Relaxed structures: Ta3In

In Ta3In, one In atom in 8 was replaced by Mg, Ag or Cd. All runs used one cell of 32 atoms, in which the atoms and the lattice relaxed.

Ta3In (Pm-3n), relaxed in SG4 (VASP):
{"group": "Pm-3n", "cell": {"a": 5.271}, "sites": [["In", "2a", 0, 0, 0], ["Ta", "6d", 0, 0.25, 0.5]]}

Ta3In (Pm-3n), relaxed in HSE06 (our DFT code):
{"group": "Pm-3n", "cell": {"a": 5.301}, "sites": [["In", "2a", 0, 0, 0], ["Ta", "6d", 0, 0.25, 0.5]]}

Ta3In (Pm-3n), relaxed in HISS (our DFT code):
{"group": "Pm-3n", "cell": {"a": 5.295}, "sites": [["In", "2a", 0, 0, 0], ["Ta", "6d", 0, 0.25, 0.5]]}

Mg substituting for In in Ta3In (Pm-3n), 1 in 8, relaxed in r2SCAN (our DFT code):
{"group": "Im-3", "cell": {"a": 10.587}, "sites": [["In", "6b", 0, 0, 0.5], ["In", "8c", 0.25, 0.25, 0.25], ["Mg", "2a", 0, 0, 0], ["Ta", "24g", 0, 0.2468, 0.1251], ["Ta", "24g", 0, 0.2501, 0.3751]]}

Mg substituting for In in Ta3In (Pm-3n), 1 in 8, relaxed in PBEsol (our DFT code):
{"group": "Im-3", "cell": {"a": 10.516}, "sites": [["In", "6b", 0, 0, 0.5], ["In", "8c", 0.25, 0.25, 0.25], ["Mg", "2a", 0, 0, 0], ["Ta", "24g", 0, 0.2471, 0.125], ["Ta", "24g", 0, 0.2502, 0.3751]]}

Mg substituting for In in Ta3In (Pm-3n), 1 in 8, relaxed in SG4 (VASP):
{"group": "Im-3", "cell": {"a": 10.532}, "sites": [["In", "6b", 0, 0, 0.5], ["In", "8c", 0.25, 0.25, 0.25], ["Mg", "2a", 0, 0, 0], ["Ta", "24g", 0, 0.247, 0.1251], ["Ta", "24g", 0, 0.2502, 0.3751]]}

Mg substituting for In in Ta3In (Pm-3n), 1 in 8, relaxed in r2SCAN+SOC (our DFT code):
{"group": "Im-3", "cell": {"a": 10.584}, "sites": [["In", "6b", 0, 0, 0.5], ["In", "8c", 0.25, 0.25, 0.25], ["Mg", "2a", 0, 0, 0], ["Ta", "24g", 0, 0.2468, 0.1251], ["Ta", "24g", 0, 0.2501, 0.3751]]}

Mg substituting for In in Ta3In (Pm-3n), 1 in 8, relaxed in HSE06 (our DFT code):
{"group": "Im-3", "cell": {"a": 10.594}, "sites": [["In", "6b", 0, 0, 0.5], ["In", "8c", 0.25, 0.25, 0.25], ["Mg", "2a", 0, 0, 0], ["Ta", "24g", 0, 0.2431, 0.1262], ["Ta", "24g", 0, 0.2508, 0.376]]}

Mg substituting for In in Ta3In (Pm-3n), 1 in 8, relaxed in HISS (our DFT code):
{"group": "Im-3", "cell": {"a": 10.585}, "sites": [["In", "6b", 0, 0, 0.5], ["In", "8c", 0.25, 0.25, 0.25], ["Mg", "2a", 0, 0, 0], ["Ta", "24g", 0, 0.2399, 0.127], ["Ta", "24g", 0, 0.2516, 0.3767]]}

Ag substituting for In in Ta3In (Pm-3n), 1 in 8, relaxed in r2SCAN (our DFT code):
{"group": "Im-3", "cell": {"a": 10.575}, "sites": [["Ag", "2a", 0, 0, 0], ["In", "6b", 0, 0, 0.5], ["In", "8c", 0.25, 0.25, 0.25], ["Ta", "24g", 0, 0.2483, 0.3732], ["Ta", "24g", 0, 0.2506, 0.1231]]}

Ag substituting for In in Ta3In (Pm-3n), 1 in 8, relaxed in PBEsol (our DFT code):
{"group": "Im-3", "cell": {"a": 10.503}, "sites": [["Ag", "2a", 0, 0, 0], ["In", "6b", 0, 0, 0.5], ["In", "8c", 0.25, 0.25, 0.25], ["Ta", "24g", 0, 0.2487, 0.3736], ["Ta", "24g", 0, 0.2497, 0.1234]]}

Ag substituting for In in Ta3In (Pm-3n), 1 in 8, relaxed in SG4 (VASP):
{"group": "Im-3", "cell": {"a": 10.519}, "sites": [["Ag", "2a", 0, 0, 0], ["In", "6b", 0, 0, 0.5], ["In", "8c", 0.25, 0.25, 0.25], ["Ta", "24g", 0, 0.2486, 0.3736], ["Ta", "24g", 0, 0.2497, 0.1234]]}

Ag substituting for In in Ta3In (Pm-3n), 1 in 8, relaxed in r2SCAN+SOC (our DFT code):
{"group": "Im-3", "cell": {"a": 10.572}, "sites": [["Ag", "2a", 0, 0, 0], ["In", "6b", 0, 0, 0.5], ["In", "8c", 0.25, 0.25, 0.25], ["Ta", "24g", 0, 0.2484, 0.3731], ["Ta", "24g", 0, 0.2509, 0.123]]}

Ag substituting for In in Ta3In (Pm-3n), 1 in 8, relaxed in HSE06 (our DFT code):
{"group": "Im-3", "cell": {"a": 10.583}, "sites": [["Ag", "2a", 0, 0, 0], ["In", "6b", 0, 0, 0.5], ["In", "8c", 0.25, 0.25, 0.25], ["Ta", "24g", 0, 0.2465, 0.3715], ["Ta", "24g", 0, 0.2541, 0.1217]]}

Ag substituting for In in Ta3In (Pm-3n), 1 in 8, relaxed in HISS (our DFT code):
{"group": "Im-3", "cell": {"a": 10.571}, "sites": [["Ag", "2a", 0, 0, 0], ["In", "6b", 0, 0, 0.5], ["In", "8c", 0.25, 0.25, 0.25], ["Ta", "24g", 0, 0.2458, 0.3716], ["Ta", "24g", 0, 0.2551, 0.1218]]}

Cd substituting for In in Ta3In (Pm-3n), 1 in 8, relaxed in r2SCAN (our DFT code):
{"group": "Im-3", "cell": {"a": 10.589}, "sites": [["Cd", "2a", 0, 0, 0], ["In", "6b", 0, 0, 0.5], ["In", "8c", 0.25, 0.25, 0.25], ["Ta", "24g", 0, 0.2491, 0.3741], ["Ta", "24g", 0, 0.2511, 0.1242]]}

Cd substituting for In in Ta3In (Pm-3n), 1 in 8, relaxed in PBEsol (our DFT code):
{"group": "Im-3", "cell": {"a": 10.517}, "sites": [["Cd", "2a", 0, 0, 0], ["In", "6b", 0, 0, 0.5], ["In", "8c", 0.25, 0.25, 0.25], ["Ta", "24g", 0, 0.2493, 0.3743], ["Ta", "24g", 0, 0.2506, 0.1243]]}

Cd substituting for In in Ta3In (Pm-3n), 1 in 8, relaxed in SG4 (VASP):
{"group": "Im-3", "cell": {"a": 10.534}, "sites": [["Cd", "2a", 0, 0, 0], ["In", "6b", 0, 0, 0.5], ["In", "8c", 0.25, 0.25, 0.25], ["Ta", "24g", 0, 0.2492, 0.3743], ["Ta", "24g", 0, 0.251, 0.1243]]}

Cd substituting for In in Ta3In (Pm-3n), 1 in 8, relaxed in r2SCAN+SOC (our DFT code):
{"group": "Im-3", "cell": {"a": 10.586}, "sites": [["Cd", "2a", 0, 0, 0], ["In", "6b", 0, 0, 0.5], ["In", "8c", 0.25, 0.25, 0.25], ["Ta", "24g", 0, 0.2491, 0.374], ["Ta", "24g", 0, 0.2514, 0.1241]]}

Cd substituting for In in Ta3In (Pm-3n), 1 in 8, relaxed in HSE06 (our DFT code):
{"group": "Im-3", "cell": {"a": 10.601}, "sites": [["Cd", "2a", 0, 0, 0], ["In", "6b", 0, 0, 0.5], ["In", "8c", 0.25, 0.25, 0.25], ["Ta", "24g", 0, 0.247, 0.3728], ["Ta", "24g", 0, 0.2558, 0.1231]]}

Cd substituting for In in Ta3In (Pm-3n), 1 in 8, relaxed in HISS (our DFT code):
{"group": "Im-3", "cell": {"a": 10.589}, "sites": [["Cd", "2a", 0, 0, 0], ["In", "6b", 0, 0, 0.5], ["In", "8c", 0.25, 0.25, 0.25], ["Ta", "24g", 0, 0.2464, 0.3729], ["Ta", "24g", 0, 0.2565, 0.1231]]}
